Relaxed structures: Ti7CN6

The amount of Zr in Ti7CN6 was varied, by putting it in place of one Ti atom (site 4 of 4) in cells of 42 and 14 atoms. In each cell the atoms and the lattice relaxed.

Ti7CN6 (R-3m), relaxed in r2SCAN:
{"group": "R-3m", "cell": {"a": 3.002, "c": 51.48}, "sites": [["C", "3b", 0, 0, 0.5], ["N", "6c", 0, 0, 0.0711], ["N", "6c", 0, 0, 0.2152], ["N", "6c", 0, 0, 0.357], ["Ti", "3a", 0, 0, 0], ["Ti", "6c", 0, 0, 0.1429], ["Ti", "6c", 0, 0, 0.2859], ["Ti", "6c", 0, 0, 0.428]]}

Zr substituting for Ti (site 4 of 4) in Ti7CN6 (R-3m), 4.76% Zr, relaxed in r2SCAN:
{"group": "C2/m", "cell": {"a": 5.224, "b": 9.047, "c": 17.337, "beta": 95.73}, "sites": [["C", "2d", 0, 0.5, 0.5], ["C", "4h", 0, 0.1667, 0.5], ["N", "4i", 0.0718, 0, 0.2155], ["N", "4i", 0.1333, 0.5, 0.926], ["N", "4i", 0.2148, 0, 0.6445], ["N", "8j", 0.0718, 0.3334, 0.2153], ["N", "8j", 0.1463, 0.171, 0.9259], ["N", "8j", 0.2148, 0.3334, 0.6446], ["Ti", "4g", 0, 0.3333, 0], ["Ti", "4i", 0.0705, 0.5, 0.7145], ["Ti", "4i", 0.143, 0, 0.429], ["Ti", "4i", 0.2118, 0.5, 0.145], ["Ti", "8j", 0.0721, 0.1671, 0.7146], ["Ti", "8j", 0.1433, 0.3334, 0.4294], ["Ti", "8j", 0.2166, 0.1682, 0.1451], ["Zr", "2a", 0, 0, 0]]}

Zr substituting for Ti (site 4 of 4) in Ti7CN6 (R-3m), 4.76% Zr, relaxed in PBEsol:
{"group": "C2/m", "cell": {"a": 5.187, "b": 8.984, "c": 17.218, "beta": 95.74}, "sites": [["C", "2d", 0, 0.5, 0.5], ["C", "4h", 0, 0.1667, 0.5], ["N", "4i", 0.0718, 0, 0.2156], ["N", "4i", 0.1328, 0.5, 0.9258], ["N", "4i", 0.2147, 0, 0.6443], ["N", "8j", 0.0718, 0.3334, 0.2153], ["N", "8j", 0.1465, 0.1713, 0.9258], ["N", "8j", 0.2147, 0.3334, 0.6443], ["Ti", "4g", 0, 0.3333, 0], ["Ti", "4i", 0.0709, 0.5, 0.7145], ["Ti", "4i", 0.1429, 0, 0.4288], ["Ti", "4i", 0.2129, 0.5, 0.1451], ["Ti", "8j", 0.0718, 0.1669, 0.7145], ["Ti", "8j", 0.143, 0.3333, 0.429], ["Ti", "8j", 0.2161, 0.1677, 0.1451], ["Zr", "2a", 0, 0, 0]]}

Zr substituting for Ti (site 4 of 4) in Ti7CN6 (R-3m), 14.3% Zr, relaxed in r2SCAN:
14
Lattice="-3.0382 0 0 1.5191 -2.6312 0 1.5191 0.8771 17.4064" pbc="T T T"
Zr 0 0 0
N -1.519 -0.877 1.407
Ti 0 -1.754 2.6
N 0 0 3.818
Ti -1.519 -0.877 5.019
N 0 -1.754 6.22
Ti 0 0 7.487
C 1.519 -0.877 8.703
Ti 0 -1.754 9.919
N 0 0 11.186
Ti 1.519 -0.877 12.387
N 0 -1.754 13.589
Ti 0 0 14.807
N 1.519 -0.877 16

Zr substituting for Ti (site 4 of 4) in Ti7CN6 (R-3m), 14.3% Zr, relaxed in PBEsol:
14
Lattice="-3.0172 0 0 1.5086 -2.613 0 1.5086 0.871 17.2817" pbc="T T T"
Zr 0 0 0
N -1.509 -0.871 1.4
Ti 0 -1.742 2.583
N 0 0 3.792
Ti -1.509 -0.871 4.985
N 0 -1.742 6.181
Ti 0 0 7.428
C 1.509 -0.871 8.641
Ti 0 -1.742 9.854
N 0 0 11.101
Ti 1.509 -0.871 12.297
N 0 -1.742 13.49
Ti 0 0 14.699
N 1.509 -0.871 15.882
